Relaxed structures: RbYMn2O6

In RbYMn2O6, every Rb atom was replaced by Na, K or Cs. Each began in the structure of RbYMn2O6, and the atoms and the lattice relaxed within its symmetry.

CsYMn2O6 (P-6m2), held on the lattice of RbYMn2O6, spin-polarized, relaxed in PBE (VASP):
{"group": "P-6m2", "cell": {"a": 5.44, "c": 4.854}, "sites": [["Cs", "1b", 0, 0, 0.5], ["Mn", "2i", "2/3", "1/3", 0.2547], ["O", "3j", 0.3601, 0.18, 0], ["O", "3k", 0.5079, 0.0158, 0.5], ["Y", "1c", "1/3", "2/3", 0]]}
